Relaxed structures: PtNi3GeSi

The amount of Pd in PtNi3GeSi was varied, by putting it in place of one Pt atom (10-fold site) in cells of 36 and 24 atoms. In each cell the atoms and the lattice relaxed.

PtNi3GeSi (P3m1), relaxed in PBEsol (Quantum ESPRESSO):
{"group": "P3m1", "cell": {"a": 3.933, "c": 11.167}, "sites": [["Ge", "1a", 0, 0, 0.3974], ["Ge", "1c", "2/3", "1/3", 0.1805], ["Ni", "1a", 0, 0, 0.6129], ["Ni", "1b", "1/3", "2/3", 0.2693], ["Ni", "1b", "1/3", "2/3", 0.5013], ["Ni", "1b", "1/3", "2/3", 0.718], ["Ni", "1b", "1/3", "2/3", 0.9696], ["Ni", "1c", "2/3", "1/3", 0.3939], ["Pt", "1a", 0, 0, 0.1048], ["Pt", "1c", "2/3", "1/3", 0.8395], ["Si", "1a", 0, 0, 0.8925], ["Si", "1c", "2/3", "1/3", 0.6203]]}

PtNi3GeSi (P3m1), relaxed in r2SCAN (VASP):
{"group": "P3m1", "cell": {"a": 3.92, "c": 11.453}, "sites": [["Ge", "1a", 0, 0, 0.4005], ["Ge", "1c", "2/3", "1/3", 0.184], ["Ni", "1a", 0, 0, 0.608], ["Ni", "1b", "1/3", "2/3", 0.2723], ["Ni", "1b", "1/3", "2/3", 0.5006], ["Ni", "1b", "1/3", "2/3", 0.7133], ["Ni", "1b", "1/3", "2/3", 0.9677], ["Ni", "1c", "2/3", "1/3", 0.3925], ["Pt", "1a", 0, 0, 0.104], ["Pt", "1c", "2/3", "1/3", 0.8371], ["Si", "1a", 0, 0, 0.8972], ["Si", "1c", "2/3", "1/3", 0.6228]]}

Pd substituting for Pt (10-fold site) in PtNi3GeSi (P3m1), 16.7% Pd, relaxed in PBEsol (Quantum ESPRESSO):
{"group": "P31m", "cell": {"a": 6.816, "c": 11.124}, "sites": [["Ge", "1a", 0, 0, 0.8179], ["Ge", "2b", "1/3", "2/3", 0.8223], ["Ge", "3c", 0, 0.6667, 0.6023], ["Ni", "1a", 0, 0, 0.6024], ["Ni", "2b", "1/3", "2/3", 0.6079], ["Ni", "3c", 0, 0.3292, 0.2803], ["Ni", "3c", 0, 0.3335, 0.7304], ["Ni", "3c", 0, 0.3345, 0.0316], ["Ni", "3c", 0, 0.336, 0.4977], ["Ni", "3c", 0, 0.6666, 0.3849], ["Pd", "1a", 0, 0, 0.1577], ["Pt", "2b", "1/3", "2/3", 0.1615], ["Pt", "3c", 0, 0.6689, 0.8962], ["Si", "1a", 0, 0, 0.379], ["Si", "2b", "1/3", "2/3", 0.381], ["Si", "3c", 0, 0.6664, 0.1091]]}

Pd substituting for Pt (10-fold site) in PtNi3GeSi (P3m1), 16.7% Pd, relaxed in r2SCAN (VASP):
{"group": "P31m", "cell": {"a": 6.792, "c": 11.426}, "sites": [["Ge", "1a", 0, 0, 0.8155], ["Ge", "2b", "1/3", "2/3", 0.8175], ["Ge", "3c", 0, 0.6666, 0.5995], ["Ni", "1a", 0, 0, 0.6048], ["Ni", "2b", "1/3", "2/3", 0.6083], ["Ni", "3c", 0, 0.3309, 0.2858], ["Ni", "3c", 0, 0.3325, 0.0339], ["Ni", "3c", 0, 0.3332, 0.727], ["Ni", "3c", 0, 0.3353, 0.4985], ["Ni", "3c", 0, 0.6668, 0.3905], ["Pd", "1a", 0, 0, 0.1628], ["Pt", "2b", "1/3", "2/3", 0.1633], ["Pt", "3c", 0, 0.668, 0.8965], ["Si", "1a", 0, 0, 0.3788], ["Si", "2b", "1/3", "2/3", 0.3775], ["Si", "3c", 0, 0.666, 0.1033]]}

Pd substituting for Pt (10-fold site) in PtNi3GeSi (P3m1), 25% Pd, relaxed in PBEsol (Quantum ESPRESSO):
24
Lattice="3.9435 0 0 -1.9718 3.4152 0 0 0 22.0741" pbc="T T T"
Pt 0 0 1.174
Ge 1.972 1.138 2.001
Ni 0 2.277 2.998
Ni 1.972 1.138 4.382
Ge 0 0 4.45
Ni 0 2.277 5.598
Si 1.972 1.138 6.834
Ni 0 0 6.903
Ni 0 2.277 8.016
Pd 1.972 1.138 9.285
Si 0 0 9.764
Ni 0 2.277 10.674
Pt 0 0 12.144
Ge 1.972 1.138 12.959
Ni 0 2.277 13.958
Ni 1.972 1.138 15.345
Ge 0 0 15.376
Ni 0 2.277 16.542
Ni 0 0 17.789
Si 1.972 1.138 17.855
Ni 0 2.277 18.957
Pt 1.972 1.138 20.302
Si 0 0 20.877
Ni 0 2.277 21.746

Pd substituting for Pt (10-fold site) in PtNi3GeSi (P3m1), 25% Pd, relaxed in r2SCAN (VASP):
24
Lattice="3.9248 0 0 -1.9624 3.399 0 0 0 22.7581" pbc="T T T"
Pt 0 0 1.2
Ge 1.962 1.133 2.108
Ni 0 2.266 3.121
Ni 1.962 1.133 4.501
Ge 0 0 4.596
Ni 0 2.266 5.74
Ni 0 0 7.002
Si 1.962 1.133 7.054
Ni 0 2.266 8.17
Pd 1.962 1.133 9.511
Si 0 0 10.162
Ni 0 2.266 10.957
Pt 0 0 12.527
Ge 1.962 1.133 13.431
Ni 0 2.266 14.452
Ni 1.962 1.133 15.822
Ge 0 0 15.913
Ni 0 2.266 17.063
Ni 0 0 18.293
Si 1.962 1.133 18.455
Ni 0 2.266 19.496
Pt 1.962 1.133 20.909
Si 0 0 21.591
Ni 0 2.266 22.401
